Orthorhombic CdV2O5 from first principles

The starting structure is that of CaV2O5 (Pmmn), with Ca replaced by Cd.

VASP relaxed the atoms and the lattice in PBE+U, with PBE PAW potentials (O, V_pv, Cd), a 520 eV cutoff, Gaussian smearing of 0.05 eV, U = 3.25 eV on V d and 7×2×5 k-points along the computed cell's own vectors. r2SCAN was run once at that geometry, with no U, from the same starting spins. The spins are collinear and spin–orbit coupling is left out, so no moment has an orbital part. An atom's moment is the part within a sphere round it, so the atoms' moments needn't add up to the cell's. In a test, such moments on V to Ni lay typically 0.2 to 0.4 μB from measured ordered moments. In a test, a search of spin orders like the one below ended with antiparallel spins for three in four known antiferromagnets, and with parallel ones for seven in eight ferromagnets.

Computing times, on virtual CPUs of a shared Intel Xeon server
Method | k-points | Work | Runs | Total CPU time
PBE+U (VASP) | 7×2×5 | 1 cell of 16 atoms, relaxed | 6 | 71 min
r2SCAN (VASP) | 7×2×5 | 1 cell of 16 atoms, fixed geometry | 1 | 38 min
A total includes any relaxation, mostly from another method's geometry, and further runs for band edges, spin states, other properties or references, whose cells and meshes can differ.

The PBE+U formation energy is against the pure elements, each relaxed by the same method but with no U on V. It includes the fitted corrections of Wang et al. (2021) that the Materials Project uses: −0.687 eV for each O and −1.700 eV for each V. In a test on known compounds, such values lay typically 0.05 eV per atom from measured enthalpies, and over 0.18 in one case of ten. It doesn't show whether the crystal is stable against other compounds.

The crystal is orthorhombic (Pmmn). Its 16-atom cell in JSON:
{"lattice_angstrom": [[3.5586, 0.0, 0.0], [0.0, 11.7474, 0.0], [0.0, 0.0, 5.0758]], "species": ["O", "O", "O", "O", "O", "O", "O", "O", "O", "O", "V", "V", "V", "V", "Cd", "Cd"], "fractional": [[0.5, 0.5, 0.5754], [0.0, 0.0, 0.4246], [0.5, 0.8214, 0.4481], [0.0, 0.6786, 0.5519], [0.5, 0.1786, 0.4481], [0.0, 0.3214, 0.5519], [0.0, 0.1187, 0.918], [0.5, 0.3813, 0.082], [0.5, 0.6187, 0.082], [0.0, 0.8813, 0.918], [0.0, 0.8492, 0.5924], [0.5, 0.6508, 0.4076], [0.5, 0.3492, 0.4076], [0.0, 0.1508, 0.5924], [0.5, 0.0, 0.1292], [0.0, 0.5, 0.8708]]}

Spin moments in μB, in the same order of atoms:
PBE+U: 0.00 0.00 −0.02 −0.02 0.02 0.02 0.08 0.08 −0.08 −0.08 1.04 1.04 −1.04 −1.04 0.00 0.00
r2SCAN: 0.00 0.00 −0.01 −0.01 0.01 0.01 0.09 0.09 −0.09 −0.09 1.01 1.01 −1.01 −1.01 0.00 0.00

Property | Method and value
Net spin moment of the 16-atom cell | PBE+U gives 0.00 μB, r2SCAN gives 0.00 μB
Formation energy | PBE+U gives −2.208 eV/atom
Volume | PBE+U gives 13.26 Å³ per atom

In PBE+U the state given has antiparallel spins that cancel, and a gap at the computed k-points. Its spins started with sizes of 3 μB on V. The crystal was first relaxed from a start with parallel spins, and two other patterns of signs were then tried at that geometry. The lower lay 5 meV per atom of V below the first state, so it was relaxed in its turn and is the one given. The first had parallel spins, with a net moment of 4.00 μB for this cell. So small a difference leaves the true order open. The relaxation kept the symmetry of the atoms and their starting spins. Any distortions of under 0.02 Å were then averaged out.